Relaxed structures: Ti2FeIrCo2Al2

In Ti2FeIrCo2Al2, every Ir atom was replaced by Ru, Pt or Au. Each began in the structure of Ti2FeIrCo2Al2, and the atoms and the lattice relaxed within its symmetry.

Ti2FeIrCo2Al2 (P-4m2), spin-polarized, relaxed in r2SCAN (our DFT code) (doubtful):
{"group": "P-4m2", "cell": {"a": 4.162, "c": 5.907}, "sites": [["Al", "2g", 0, 0.5, 0.7556], ["Co", "1b", 0.5, 0.5, 0], ["Co", "1d", 0, 0, 0.5], ["Fe", "1a", 0, 0, 0], ["Ir", "1c", 0.5, 0.5, 0.5], ["Ti", "2g", 0, 0.5, 0.2415]]}

Ti2FeIrCo2Al2 (P-4m2), spin-polarized, relaxed in MS-B86bl (VASP):
{"group": "P-4m2", "cell": {"a": 4.167, "c": 5.911}, "sites": [["Al", "2g", 0, 0.5, 0.755], ["Co", "1b", 0.5, 0.5, 0], ["Co", "1d", 0, 0, 0.5], ["Fe", "1a", 0, 0, 0], ["Ir", "1c", 0.5, 0.5, 0.5], ["Ti", "2g", 0, 0.5, 0.2415]]}

Ti2FeRuCo2Al2 (P-4m2), relaxed in r2SCAN (our DFT code):
{"group": "P-4m2", "cell": {"a": 4.13, "c": 5.846}, "sites": [["Al", "2g", 0, 0.5, 0.7537], ["Co", "1b", 0.5, 0.5, 0], ["Co", "1d", 0, 0, 0.5], ["Fe", "1a", 0, 0, 0], ["Ru", "1c", 0.5, 0.5, 0.5], ["Ti", "2g", 0, 0.5, 0.2437]]}

Ti2FeRuCo2Al2 (P-4m2), relaxed in MS-B86bl (VASP):
{"group": "P-4m2", "cell": {"a": 4.143, "c": 5.86}, "sites": [["Al", "2g", 0, 0.5, 0.7534], ["Co", "1b", 0.5, 0.5, 0], ["Co", "1d", 0, 0, 0.5], ["Fe", "1a", 0, 0, 0], ["Ru", "1c", 0.5, 0.5, 0.5], ["Ti", "2g", 0, 0.5, 0.2437]]}

Ti2FeRuCo2Al2 (P-4m2), relaxed in HSE06 (our DFT code):
{"group": "P-4m2", "cell": {"a": 4.115, "c": 5.823}, "sites": [["Al", "2g", 0, 0.5, 0.7535], ["Co", "1b", 0.5, 0.5, 0], ["Co", "1d", 0, 0, 0.5], ["Fe", "1a", 0, 0, 0], ["Ru", "1c", 0.5, 0.5, 0.5], ["Ti", "2g", 0, 0.5, 0.2435]]}

Ti2FePtCo2Al2 (P-4m2), spin-polarized, relaxed in r2SCAN (our DFT code) (doubtful):
{"group": "P-4m2", "cell": {"a": 4.174, "c": 5.97}, "sites": [["Al", "2g", 0, 0.5, 0.7571], ["Co", "1b", 0.5, 0.5, 0], ["Co", "1d", 0, 0, 0.5], ["Fe", "1a", 0, 0, 0], ["Pt", "1c", 0.5, 0.5, 0.5], ["Ti", "2g", 0, 0.5, 0.232]]}

Ti2FePtCo2Al2 (P-4m2), spin-polarized, relaxed in MS-B86bl (VASP) (doubtful):
{"group": "P-4m2", "cell": {"a": 4.187, "c": 5.961}, "sites": [["Al", "2g", 0, 0.5, 0.7569], ["Co", "1b", 0.5, 0.5, 0], ["Co", "1d", 0, 0, 0.5], ["Fe", "1a", 0, 0, 0], ["Pt", "1c", 0.5, 0.5, 0.5], ["Ti", "2g", 0, 0.5, 0.2344]]}

Ti2FeAuCo2Al2 (P-4m2), spin-polarized, not the ground state, relaxed in MS-B86bl (VASP) (doubtful):
{"group": "P-4m2", "cell": {"a": 4.078, "c": 6.424}, "sites": [["Al", "2g", 0, 0.5, 0.763], ["Au", "1c", 0.5, 0.5, 0.5], ["Co", "1b", 0.5, 0.5, 0], ["Co", "1d", 0, 0, 0.5], ["Fe", "1a", 0, 0, 0], ["Ti", "2g", 0, 0.5, 0.2265]]}
